Relaxed structures: Sn3Ge4S3Se4

In Sn3Ge4S3Se4, every Sn atom was replaced by Mn or Pb. Each began in the structure of Sn3Ge4S3Se4, and the atoms and the lattice relaxed within its symmetry.

Sn3Ge4S3Se4 (R3m), relaxed in LDA (VASP):
{"group": "R3m", "cell": {"a": 3.942, "c": 68.653}, "sites": [["Ge", "3a", 0, 0, 0.2909], ["Ge", "3a", 0, 0, 0.426], ["Ge", "3a", 0, 0, 0.7131], ["Ge", "3a", 0, 0, 0.9999], ["S", "3a", 0, 0, 0.6437], ["S", "3a", 0, 0, 0.779], ["S", "3a", 0, 0, 0.9348], ["Se", "3a", 0, 0, 0.0681], ["Se", "3a", 0, 0, 0.2172], ["Se", "3a", 0, 0, 0.3549], ["Se", "3a", 0, 0, 0.4969], ["Sn", "3a", 0, 0, 0.1384], ["Sn", "3a", 0, 0, 0.5785], ["Sn", "3a", 0, 0, 0.8586]]}

Sn3Ge4S3Se4 (R3m), relaxed in BEEF-vdW (VASP) (doubtful: it relaxed to a cell whose proportions differ from the given one's by over 8%):
{"group": "R3m", "cell": {"a": 4.034, "c": 77.752}, "sites": [["Ge", "3a", 0, 0, 0.0024], ["Ge", "3a", 0, 0, 0.2927], ["Ge", "3a", 0, 0, 0.4284], ["Ge", "3a", 0, 0, 0.7155], ["S", "3a", 0, 0, 0.6412], ["S", "3a", 0, 0, 0.7769], ["S", "3a", 0, 0, 0.9316], ["Se", "3a", 0, 0, 0.0661], ["Se", "3a", 0, 0, 0.2147], ["Se", "3a", 0, 0, 0.3531], ["Se", "3a", 0, 0, 0.4952], ["Sn", "3a", 0, 0, 0.1413], ["Sn", "3a", 0, 0, 0.5801], ["Sn", "3a", 0, 0, 0.8609]]}

Sn3Ge4S3Se4 (R3m), relaxed in r2SCAN (our DFT code) (doubtful: it relaxed to a cell whose proportions differ from the given one's by over 8%):
{"group": "R3m", "cell": {"a": 3.944, "c": 77.125}, "sites": [["Ge", "3a", 0, 0, 0.0026], ["Ge", "3a", 0, 0, 0.2932], ["Ge", "3a", 0, 0, 0.4274], ["Ge", "3a", 0, 0, 0.7152], ["S", "3a", 0, 0, 0.6417], ["S", "3a", 0, 0, 0.7759], ["S", "3a", 0, 0, 0.9326], ["Se", "3a", 0, 0, 0.0657], ["Se", "3a", 0, 0, 0.215], ["Se", "3a", 0, 0, 0.3532], ["Se", "3a", 0, 0, 0.4946], ["Sn", "3a", 0, 0, 0.1409], ["Sn", "3a", 0, 0, 0.5809], ["Sn", "3a", 0, 0, 0.8612]]}

Sn3Ge4S3Se4 (R3m), relaxed in BLYP (SIESTA) (doubtful: it relaxed to a cell whose proportions differ from the given one's by over 8%):
{"group": "R3m", "cell": {"a": 4.136, "c": 78.565}, "sites": [["Ge", "3a", 0, 0, 0.0024], ["Ge", "3a", 0, 0, 0.2924], ["Ge", "3a", 0, 0, 0.4288], ["Ge", "3a", 0, 0, 0.7157], ["S", "3a", 0, 0, 0.6411], ["S", "3a", 0, 0, 0.7776], ["S", "3a", 0, 0, 0.9312], ["Se", "3a", 0, 0, 0.0663], ["Se", "3a", 0, 0, 0.2143], ["Se", "3a", 0, 0, 0.3531], ["Se", "3a", 0, 0, 0.4953], ["Sn", "3a", 0, 0, 0.1416], ["Sn", "3a", 0, 0, 0.5795], ["Sn", "3a", 0, 0, 0.8606]]}

Mn3Ge4S3Se4 (R3m), spin-polarized, not the ground state, relaxed in r2SCAN (our DFT code):
{"group": "R3m", "cell": {"a": 3.858, "c": 66.148}, "sites": [["Ge", "3a", 0, 0, 0.2841], ["Ge", "3a", 0, 0, 0.4312], ["Ge", "3a", 0, 0, 0.7142], ["Ge", "3a", 0, 0, 0.9972], ["Mn", "3a", 0, 0, 0.1431], ["Mn", "3a", 0, 0, 0.5722], ["Mn", "3a", 0, 0, 0.8576], ["S", "3a", 0, 0, 0.6407], ["S", "3a", 0, 0, 0.7888], ["S", "3a", 0, 0, 0.9267], ["Se", "3a", 0, 0, 0.0729], ["Se", "3a", 0, 0, 0.2149], ["Se", "3a", 0, 0, 0.3558], ["Se", "3a", 0, 0, 0.5006]]}

Pb3Ge4S3Se4 (R3m), unstable to distortion according to a learned potential, relaxed in LDA (VASP):
{"group": "R3m", "cell": {"a": 3.984, "c": 69.403}, "sites": [["Ge", "3a", 0, 0, 0.2918], ["Ge", "3a", 0, 0, 0.4236], ["Ge", "3a", 0, 0, 0.7117], ["Ge", "3a", 0, 0, 0.9997], ["Pb", "3a", 0, 0, 0.1364], ["Pb", "3a", 0, 0, 0.5789], ["Pb", "3a", 0, 0, 0.8577], ["S", "3a", 0, 0, 0.6459], ["S", "3a", 0, 0, 0.7774], ["S", "3a", 0, 0, 0.9381], ["Se", "3a", 0, 0, 0.0677], ["Se", "3a", 0, 0, 0.2184], ["Se", "3a", 0, 0, 0.3558], ["Se", "3a", 0, 0, 0.497]]}

Pb3Ge4S3Se4 (R3m), unstable to distortion according to a learned potential, relaxed in BEEF-vdW (VASP):
{"group": "R3m", "cell": {"a": 4.106, "c": 75.77}, "sites": [["Ge", "3a", 0, 0, 0.2855], ["Ge", "3a", 0, 0, 0.5733], ["Ge", "3a", 0, 0, 0.7067], ["Ge", "3a", 0, 0, 0.9978], ["Pb", "3a", 0, 0, 0.1398], ["Pb", "3a", 0, 0, 0.4194], ["Pb", "3a", 0, 0, 0.8603], ["S", "3a", 0, 0, 0.0659], ["S", "3a", 0, 0, 0.2242], ["S", "3a", 0, 0, 0.3576], ["Se", "3a", 0, 0, 0.5047], ["Se", "3a", 0, 0, 0.6465], ["Se", "3a", 0, 0, 0.7842], ["Se", "3a", 0, 0, 0.9342]]}

Pb3Ge4S3Se4 (R3m), unstable to distortion according to a learned potential, relaxed in r2SCAN (our DFT code):
{"group": "R3m", "cell": {"a": 4.033, "c": 74.001}, "sites": [["Ge", "3a", 0, 0, 0.0021], ["Ge", "3a", 0, 0, 0.2936], ["Ge", "3a", 0, 0, 0.4258], ["Ge", "3a", 0, 0, 0.714], ["Pb", "3a", 0, 0, 0.1392], ["Pb", "3a", 0, 0, 0.581], ["Pb", "3a", 0, 0, 0.8602], ["S", "3a", 0, 0, 0.6431], ["S", "3a", 0, 0, 0.7753], ["S", "3a", 0, 0, 0.9351], ["Se", "3a", 0, 0, 0.0656], ["Se", "3a", 0, 0, 0.2163], ["Se", "3a", 0, 0, 0.3537], ["Se", "3a", 0, 0, 0.4952]]}

Pb3Ge4S3Se4 (R3m), unstable to distortion according to a learned potential, relaxed in PBE0-1/3+SOC (our DFT code) (doubtful: it relaxed to a cell whose proportions differ from the given one's by over 8%):
{"group": "R3m", "cell": {"a": 3.988, "c": 76.23}, "sites": [["Ge", "3a", 0, 0, 0.0024], ["Ge", "3a", 0, 0, 0.2938], ["Ge", "3a", 0, 0, 0.4259], ["Ge", "3a", 0, 0, 0.7143], ["Pb", "3a", 0, 0, 0.14], ["Pb", "3a", 0, 0, 0.5818], ["Pb", "3a", 0, 0, 0.8611], ["S", "3a", 0, 0, 0.6425], ["S", "3a", 0, 0, 0.7745], ["S", "3a", 0, 0, 0.9347], ["Se", "3a", 0, 0, 0.065], ["Se", "3a", 0, 0, 0.2159], ["Se", "3a", 0, 0, 0.3532], ["Se", "3a", 0, 0, 0.4948]]}

Pb3Ge4S3Se4 (R3m), unstable to distortion according to a learned potential, relaxed in BLYP (SIESTA):
{"group": "R3m", "cell": {"a": 4.199, "c": 76.902}, "sites": [["Ge", "3a", 0, 0, 0.2852], ["Ge", "3a", 0, 0, 0.5728], ["Ge", "3a", 0, 0, 0.7071], ["Ge", "3a", 0, 0, 0.9978], ["Pb", "3a", 0, 0, 0.1399], ["Pb", "3a", 0, 0, 0.4199], ["Pb", "3a", 0, 0, 0.8598], ["S", "3a", 0, 0, 0.0665], ["S", "3a", 0, 0, 0.2235], ["S", "3a", 0, 0, 0.3578], ["Se", "3a", 0, 0, 0.5045], ["Se", "3a", 0, 0, 0.6466], ["Se", "3a", 0, 0, 0.7846], ["Se", "3a", 0, 0, 0.934]]}
